Relaxed structures: AuPd2CuSn2

A uniaxial stress strained AuPd2CuSn2 along [1-100]. Positive strain is tensile. The atoms and the rest of the lattice relaxed, so that the only stress is the imposed one.

AuPd2CuSn2 (P3m1), relaxed in GAM (VASP) (doubtful: the cells may differ in a second way, such as a distortion that only some of them made, so their differences needn't come from the stated change):
{"group": "P3m1", "cell": {"a": 4.624, "c": 5.748}, "sites": [["Au", "1b", "1/3", "2/3", 0.4843], ["Cu", "1a", 0, 0, 0.3253], ["Pd", "1b", "1/3", "2/3", 0.989], ["Pd", "1c", "2/3", "1/3", 0.6923], ["Sn", "1a", 0, 0, 0.8164], ["Sn", "1c", "2/3", "1/3", 0.1927]]}

AuPd2CuSn2 (P3m1), relaxed in r2SCAN+D3(BJ)+SOC (our DFT code) (doubtful: the cells may differ in a second way, such as a distortion that only some of them made, so their differences needn't come from the stated change):
{"group": "P3m1", "cell": {"a": 4.5, "c": 5.691}, "sites": [["Au", "1b", "1/3", "2/3", 0.4764], ["Cu", "1a", 0, 0, 0.3226], ["Pd", "1b", "1/3", "2/3", 0.9862], ["Pd", "1c", "2/3", "1/3", 0.7032], ["Sn", "1a", 0, 0, 0.8064], ["Sn", "1c", "2/3", "1/3", 0.2051]]}

AuPd2CuSn2 (P3m1), relaxed in HSE12 (our DFT code) (doubtful: the cells may differ in a second way, such as a distortion that only some of them made, so their differences needn't come from the stated change):
{"group": "P3m1", "cell": {"a": 4.516, "c": 5.755}, "sites": [["Au", "1b", "1/3", "2/3", 0.4785], ["Cu", "1a", 0, 0, 0.3229], ["Pd", "1b", "1/3", "2/3", 0.9885], ["Pd", "1c", "2/3", "1/3", 0.7016], ["Sn", "1a", 0, 0, 0.807], ["Sn", "1c", "2/3", "1/3", 0.2014]]}

AuPd2CuSn2 (P3m1), -0.5% uniaxial strain along [1-100], relaxed in r2SCAN (our DFT code) (doubtful: the cells may differ in a second way, such as a distortion that only some of them made, so their differences needn't come from the stated change):
{"group": "Cm", "cell": {"a": 7.814, "b": 4.574, "c": 5.75, "beta": 94.48}, "sites": [["Au", "2a", 0.3505, 0, 0.5335], ["Cu", "2a", 0.0184, 0, 0.6751], ["Pd", "2a", 0.1596, 0.5, 0.2893], ["Pd", "2a", 0.3, 0, 0.021], ["Sn", "2a", 0.1823, 0.5, 0.7852], ["Sn", "2a", 0.4892, 0.5, 0.1958]]}

AuPd2CuSn2 (P3m1), -0.5% uniaxial strain along [1-100], relaxed in PBEsol (our DFT code) (doubtful: the cells may differ in a second way, such as a distortion that only some of them made, so their differences needn't come from the stated change):
{"group": "Cm", "cell": {"a": 7.767, "b": 4.523, "c": 5.689, "beta": 90.67}, "sites": [["Au", "2a", 0.3344, 0, 0.5233], ["Cu", "2a", 0.0007, 0, 0.6764], ["Pd", "2a", 0.1669, 0.5, 0.2972], ["Pd", "2a", 0.3312, 0, 0.0147], ["Sn", "2a", 0.0002, 0, 0.1931], ["Sn", "2a", 0.1666, 0.5, 0.7953]]}

AuPd2CuSn2 (P3m1), -0.5% uniaxial strain along [1-100], relaxed in r2SCAN+D3(BJ)+SOC (our DFT code) (doubtful: the cells may differ in a second way, such as a distortion that only some of them made, so their differences needn't come from the stated change):
{"group": "Cm", "cell": {"a": 7.761, "b": 4.545, "c": 5.687, "beta": 94.11}, "sites": [["Au", "2a", 0.3474, 0, 0.5295], ["Cu", "2a", 0.0134, 0, 0.6769], ["Pd", "2a", 0.1629, 0.5, 0.2921], ["Pd", "2a", 0.3069, 0, 0.018], ["Sn", "2a", 0.1768, 0.5, 0.7886], ["Sn", "2a", 0.4928, 0.5, 0.1948]]}

AuPd2CuSn2 (P3m1), -0.5% uniaxial strain along [1-100], relaxed in HSE06 (our DFT code) (doubtful: the cells may differ in a second way, such as a distortion that only some of them made, so their differences needn't come from the stated change):
{"group": "Cm", "cell": {"a": 7.791, "b": 4.544, "c": 5.767, "beta": 90.98}, "sites": [["Au", "2a", 0.3366, 0, 0.5218], ["Cu", "2a", 0.002, 0, 0.6764], ["Pd", "2a", 0.1671, 0.5, 0.2978], ["Pd", "2a", 0.3282, 0, 0.0126], ["Sn", "2a", 0.1664, 0.5, 0.7979], ["Sn", "2a", 0.4998, 0.5, 0.1935]]}

AuPd2CuSn2 (P3m1), +0.5% uniaxial strain along [1-100], relaxed in r2SCAN (our DFT code) (doubtful: the cells may differ in a second way, such as a distortion that only some of them made, so their differences needn't come from the stated change):
{"group": "Cm", "cell": {"a": 7.888, "b": 4.501, "c": 5.753, "beta": 92.47}, "sites": [["Au", "2a", 0.1739, 0.5, 0.5251], ["Cu", "2a", 0.0043, 0, 0.6766], ["Pd", "2a", 0.1559, 0.5, 0.0143], ["Pd", "2a", 0.3341, 0, 0.2953], ["Sn", "2a", 0.3332, 0, 0.7947], ["Sn", "2a", 0.4987, 0.5, 0.1942]]}

AuPd2CuSn2 (P3m1), +0.5% uniaxial strain along [1-100], relaxed in PBEsol (our DFT code) (doubtful: the cells may differ in a second way, such as a distortion that only some of them made, so their differences needn't come from the stated change):
{"group": "Cm", "cell": {"a": 7.845, "b": 4.49, "c": 5.68, "beta": 90.76}, "sites": [["Au", "2a", 0.1682, 0.5, 0.5234], ["Cu", "2a", 0.001, 0, 0.6767], ["Pd", "2a", 0.164, 0.5, 0.0151], ["Pd", "2a", 0.3336, 0, 0.2969], ["Sn", "2a", 0.0001, 0, 0.193], ["Sn", "2a", 0.3333, 0, 0.795]]}

AuPd2CuSn2 (P3m1), +0.5% uniaxial strain along [1-100], relaxed in r2SCAN+D3(BJ)+SOC (our DFT code) (doubtful: the cells may differ in a second way, such as a distortion that only some of them made, so their differences needn't come from the stated change):
{"group": "Cm", "cell": {"a": 7.836, "b": 4.469, "c": 5.699, "beta": 92.41}, "sites": [["Au", "2a", 0.1731, 0.5, 0.524], ["Cu", "2a", 0.0035, 0, 0.6775], ["Pd", "2a", 0.1572, 0.5, 0.0134], ["Pd", "2a", 0.3343, 0, 0.2965], ["Sn", "2a", 0.3329, 0, 0.7946], ["Sn", "2a", 0.4991, 0.5, 0.194]]}

AuPd2CuSn2 (P3m1), +0.5% uniaxial strain along [1-100], relaxed in HSE06 (our DFT code) (doubtful: the cells may differ in a second way, such as a distortion that only some of them made, so their differences needn't come from the stated change):
{"group": "Cm", "cell": {"a": 7.876, "b": 4.503, "c": 5.762, "beta": 91.06}, "sites": [["Au", "2a", 0.1699, 0.5, 0.522], ["Cu", "2a", 0.0017, 0, 0.6766], ["Pd", "2a", 0.1615, 0.5, 0.0122], ["Pd", "2a", 0.3339, 0, 0.2979], ["Sn", "2a", 0.3331, 0, 0.7977], ["Sn", "2a", 0.4999, 0.5, 0.1936]]}

AuPd2CuSn2 (P3m1), +0.5% uniaxial strain along [1-100], relaxed in HSE12 (our DFT code) (doubtful: the cells may differ in a second way, such as a distortion that only some of them made, so their differences needn't come from the stated change):
{"group": "Cm", "cell": {"a": 7.862, "b": 4.496, "c": 5.753, "beta": 90.96}, "sites": [["Au", "2a", 0.1695, 0.5, 0.5212], ["Cu", "2a", 0.0014, 0, 0.6775], ["Pd", "2a", 0.1623, 0.5, 0.0112], ["Pd", "2a", 0.3338, 0, 0.2981], ["Sn", "2a", 0.0001, 0, 0.1936], ["Sn", "2a", 0.333, 0, 0.7984]]}

AuPd2CuSn2 (P3m1), +1% uniaxial strain along [1-100], relaxed in r2SCAN (our DFT code) (doubtful: the cells may differ in a second way, such as a distortion that only some of them made, so their differences needn't come from the stated change):
{"group": "Cm", "cell": {"a": 7.93, "b": 4.48, "c": 5.754, "beta": 93.64}, "sites": [["Au", "2a", 0.176, 0.5, 0.5246], ["Cu", "2a", 0.0049, 0, 0.6777], ["Pd", "2a", 0.1527, 0.5, 0.0135], ["Pd", "2a", 0.335, 0, 0.2948], ["Sn", "2a", 0.3321, 0, 0.7945], ["Sn", "2a", 0.4993, 0.5, 0.1949]]}

AuPd2CuSn2 (P3m1), +1% uniaxial strain along [1-100], relaxed in PBEsol (our DFT code) (doubtful: the cells may differ in a second way, such as a distortion that only some of them made, so their differences needn't come from the stated change):
{"group": "Cm", "cell": {"a": 7.886, "b": 4.462, "c": 5.687, "beta": 93.07}, "sites": [["Au", "2a", 0.1741, 0.5, 0.5234], ["Cu", "2a", 0.004, 0, 0.6774], ["Pd", "2a", 0.1554, 0.5, 0.0141], ["Pd", "2a", 0.3347, 0, 0.2963], ["Sn", "2a", 0.3324, 0, 0.7948], ["Sn", "2a", 0.4994, 0.5, 0.1939]]}

AuPd2CuSn2 (P3m1), +1% uniaxial strain along [1-100], relaxed in GAM (VASP) (doubtful: the cells may differ in a second way, such as a distortion that only some of them made, so their differences needn't come from the stated change):
{"group": "Cm", "cell": {"a": 8.084, "b": 4.594, "c": 5.745, "beta": 90.95}, "sites": [["Au", "2a", 0.167, 0.5, 0.5156], ["Cu", "2a", 0.4998, 0.5, 0.6746], ["Pd", "2a", 0.1658, 0.5, 0.011], ["Pd", "2a", 0.334, 0, 0.3079], ["Sn", "2a", 0.0007, 0, 0.1834], ["Sn", "2a", 0.3326, 0, 0.8075]]}

AuPd2CuSn2 (P3m1), +1% uniaxial strain along [1-100], relaxed in r2SCAN+D3(BJ)+SOC (our DFT code) (doubtful: the cells may differ in a second way, such as a distortion that only some of them made, so their differences needn't come from the stated change):
{"group": "Cm", "cell": {"a": 7.877, "b": 4.449, "c": 5.7, "beta": 93.57}, "sites": [["Au", "2a", 0.1751, 0.5, 0.5238], ["Cu", "2a", 0.0042, 0, 0.6783], ["Pd", "2a", 0.1542, 0.5, 0.0128], ["Pd", "2a", 0.3351, 0, 0.2959], ["Sn", "2a", 0.332, 0, 0.7945], ["Sn", "2a", 0.4996, 0.5, 0.1947]]}

AuPd2CuSn2 (P3m1), +1% uniaxial strain along [1-100], relaxed in HSE06 (our DFT code) (doubtful: the cells may differ in a second way, such as a distortion that only some of them made, so their differences needn't come from the stated change):
{"group": "Cm", "cell": {"a": 7.913, "b": 4.487, "c": 5.759, "beta": 91.59}, "sites": [["Au", "2a", 0.1709, 0.5, 0.5218], ["Cu", "2a", 0.0018, 0, 0.6773], ["Pd", "2a", 0.16, 0.5, 0.0119], ["Pd", "2a", 0.3344, 0, 0.2973], ["Sn", "2a", 0.0006, 0, 0.1943], ["Sn", "2a", 0.3323, 0, 0.7975]]}

AuPd2CuSn2 (P3m1), +1% uniaxial strain along [1-100], relaxed in HSE12 (our DFT code) (doubtful: the cells may differ in a second way, such as a distortion that only some of them made, so their differences needn't come from the stated change):
{"group": "Cm", "cell": {"a": 7.9, "b": 4.478, "c": 5.751, "beta": 91.57}, "sites": [["Au", "2a", 0.1706, 0.5, 0.5212], ["Cu", "2a", 0.0016, 0, 0.6782], ["Pd", "2a", 0.1605, 0.5, 0.0109], ["Pd", "2a", 0.3343, 0, 0.2973], ["Sn", "2a", 0.0007, 0, 0.1944], ["Sn", "2a", 0.3323, 0, 0.798]]}

AuPd2CuSn2 (P3m1), +1% uniaxial strain along [1-100], other dimensions held, relaxed in r2SCAN (our DFT code) (doubtful: the cells may differ in a second way, such as a distortion that only some of them made, so their differences needn't come from the stated change):
{"group": "Cm", "cell": {"a": 7.925, "b": 4.53, "c": 5.746, "beta": 90.0}, "sites": [["Au", "2a", 0.1649, 0.5, 0.5255], ["Cu", "2a", 0.4984, 0.5, 0.6758], ["Pd", "2a", 0.1689, 0.5, 0.0163], ["Pd", "2a", 0.3339, 0, 0.2948], ["Sn", "2a", 0.0016, 0, 0.1933], ["Sn", "2a", 0.3324, 0, 0.7943]]}

AuPd2CuSn2 (P3m1), +1% uniaxial strain along [1-100], other dimensions held, relaxed in PBEsol (our DFT code) (doubtful: the cells may differ in a second way, such as a distortion that only some of them made, so their differences needn't come from the stated change):
{"group": "Cm", "cell": {"a": 7.884, "b": 4.507, "c": 5.684, "beta": 90.0}, "sites": [["Au", "2a", 0.1655, 0.5, 0.5241], ["Cu", "2a", 0.4991, 0.5, 0.676], ["Pd", "2a", 0.168, 0.5, 0.0164], ["Pd", "2a", 0.3335, 0, 0.2962], ["Sn", "2a", 0.0011, 0, 0.1926], ["Sn", "2a", 0.3327, 0, 0.7946]]}

AuPd2CuSn2 (P3m1), +1% uniaxial strain along [1-100], other dimensions held, relaxed in GAM (VASP) (doubtful: the cells may differ in a second way, such as a distortion that only some of them made, so their differences needn't come from the stated change):
{"group": "Cm", "cell": {"a": 8.088, "b": 4.623, "c": 5.748, "beta": 90.0}, "sites": [["Au", "2a", 0.1663, 0.5, 0.5158], ["Cu", "2a", 0.4999, 0.5, 0.6744], ["Pd", "2a", 0.1669, 0.5, 0.0114], ["Pd", "2a", 0.3334, 0, 0.3077], ["Sn", "2a", 0.0004, 0, 0.1832], ["Sn", "2a", 0.3331, 0, 0.8074]]}

AuPd2CuSn2 (P3m1), +1% uniaxial strain along [1-100], other dimensions held, relaxed in r2SCAN+D3(BJ)+SOC (our DFT code) (doubtful: the cells may differ in a second way, such as a distortion that only some of them made, so their differences needn't come from the stated change):
{"group": "Cm", "cell": {"a": 7.872, "b": 4.5, "c": 5.692, "beta": 90.0}, "sites": [["Au", "2a", 0.1652, 0.5, 0.5243], ["Cu", "2a", 0.4988, 0.5, 0.6771], ["Pd", "2a", 0.1684, 0.5, 0.015], ["Pd", "2a", 0.3337, 0, 0.296], ["Sn", "2a", 0.0013, 0, 0.1933], ["Sn", "2a", 0.3326, 0, 0.7943]]}

AuPd2CuSn2 (P3m1), +1% uniaxial strain along [1-100], other dimensions held, relaxed in HSE06 (our DFT code) (doubtful: the cells may differ in a second way, such as a distortion that only some of them made, so their differences needn't come from the stated change):
{"group": "Cm", "cell": {"a": 7.916, "b": 4.525, "c": 5.762, "beta": 90.0}, "sites": [["Au", "2a", 0.1658, 0.5, 0.5227], ["Cu", "2a", 0.499, 0.5, 0.676], ["Pd", "2a", 0.1677, 0.5, 0.0137], ["Pd", "2a", 0.3338, 0, 0.2973], ["Sn", "2a", 0.0012, 0, 0.1929], ["Sn", "2a", 0.3325, 0, 0.7974]]}

AuPd2CuSn2 (P3m1), +1% uniaxial strain along [1-100], other dimensions held, relaxed in HSE12 (our DFT code) (doubtful: the cells may differ in a second way, such as a distortion that only some of them made, so their differences needn't come from the stated change):
{"group": "Cm", "cell": {"a": 7.902, "b": 4.517, "c": 5.754, "beta": 90.0}, "sites": [["Au", "2a", 0.1659, 0.5, 0.5218], ["Cu", "2a", 0.4991, 0.5, 0.6771], ["Pd", "2a", 0.1675, 0.5, 0.0124], ["Pd", "2a", 0.3337, 0, 0.2975], ["Sn", "2a", 0.0012, 0, 0.193], ["Sn", "2a", 0.3325, 0, 0.7981]]}
